Relaxed structures: Cd3HgSe4

In Cd3HgSe4, one Cd atom in 12 (site 1 of 3) was replaced by Al, Ga or Au. All runs used one cell of 32 atoms, in which the atoms and the lattice relaxed.

Cd3HgSe4 (P3m1), relaxed in PBEsol (VASP):
{"group": "P3m1", "cell": {"a": 4.319, "c": 14.092}, "sites": [["Cd", "1a", 0, 0, 0.2501], ["Cd", "1c", "2/3", "1/3", 0.0013], ["Cd", "1c", "2/3", "1/3", 0.4993], ["Hg", "1a", 0, 0, 0.7493], ["Se", "1a", 0, 0, 0.0625], ["Se", "1a", 0, 0, 0.5605], ["Se", "1c", "2/3", "1/3", 0.3116], ["Se", "1c", "2/3", "1/3", 0.8135]]}

Al substituting for Cd (site 1 of 3) in Cd3HgSe4 (P3m1), 1 in 12, relaxed in PBEsol (VASP):
{"group": "P3m1", "cell": {"a": 8.64, "c": 14.05}, "sites": [["Al", "1a", 0, 0, 0.5017], ["Cd", "1a", 0, 0, 0.9968], ["Cd", "1c", "2/3", "1/3", 0.7562], ["Cd", "3d", 0.0037, 0.5018, 0.0002], ["Cd", "3d", 0.1676, 0.3353, 0.7471], ["Cd", "3d", 0.5046, 0.0092, 0.5011], ["Hg", "1c", "2/3", "1/3", 0.2371], ["Hg", "3d", 0.1637, 0.3274, 0.252], ["Se", "1a", 0, 0, 0.1849], ["Se", "1a", 0, 0, 0.676], ["Se", "1c", "2/3", "1/3", 0.4315], ["Se", "1c", "2/3", "1/3", 0.943], ["Se", "3d", 0.0063, 0.5032, 0.1893], ["Se", "3d", 0.1559, 0.3119, 0.447], ["Se", "3d", 0.1663, 0.3327, 0.9348], ["Se", "3d", 0.5016, 0.0033, 0.6884]]}

Ga substituting for Cd (site 1 of 3) in Cd3HgSe4 (P3m1), 1 in 12, relaxed in PBEsol (VASP):
{"group": "P3m1", "cell": {"a": 8.641, "c": 14.053}, "sites": [["Cd", "1a", 0, 0, 0.9976], ["Cd", "1c", "2/3", "1/3", 0.7543], ["Cd", "3d", 0.0027, 0.5014, 0.9997], ["Cd", "3d", 0.1672, 0.3345, 0.7477], ["Cd", "3d", 0.5029, 0.0058, 0.5008], ["Ga", "1a", 0, 0, 0.5009], ["Hg", "1c", "2/3", "1/3", 0.2412], ["Hg", "3d", 0.1646, 0.3292, 0.2517], ["Se", "1a", 0, 0, 0.1856], ["Se", "1a", 0, 0, 0.6784], ["Se", "1c", "2/3", "1/3", 0.4343], ["Se", "1c", "2/3", "1/3", 0.9414], ["Se", "3d", 0.0046, 0.5023, 0.1886], ["Se", "3d", 0.1585, 0.3169, 0.4453], ["Se", "3d", 0.1663, 0.3326, 0.9354], ["Se", "3d", 0.5012, 0.0023, 0.6885]]}

Au substituting for Cd (site 1 of 3) in Cd3HgSe4 (P3m1), 1 in 12, relaxed in PBEsol (VASP):
{"group": "P3m1", "cell": {"a": 8.591, "c": 14.125}, "sites": [["Au", "1a", 0, 0, 0.5044], ["Cd", "1a", 0, 0, 0.9992], ["Cd", "1c", "2/3", "1/3", 0.7483], ["Cd", "3d", 0.0025, 0.5012, 0.4994], ["Cd", "3d", 0.1656, 0.3312, 0.7498], ["Cd", "3d", 0.5002, 0.0004, 0.9991], ["Hg", "1c", "2/3", "1/3", 0.2502], ["Hg", "3d", 0.1664, 0.3327, 0.2544], ["Se", "1a", 0, 0, 0.1863], ["Se", "1a", 0, 0, 0.6852], ["Se", "1c", "2/3", "1/3", 0.4384], ["Se", "1c", "2/3", "1/3", 0.9358], ["Se", "3d", 0.001, 0.5005, 0.6867], ["Se", "3d", 0.0013, 0.5006, 0.1863], ["Se", "3d", 0.1614, 0.3228, 0.4406], ["Se", "3d", 0.1667, 0.3334, 0.9369]]}
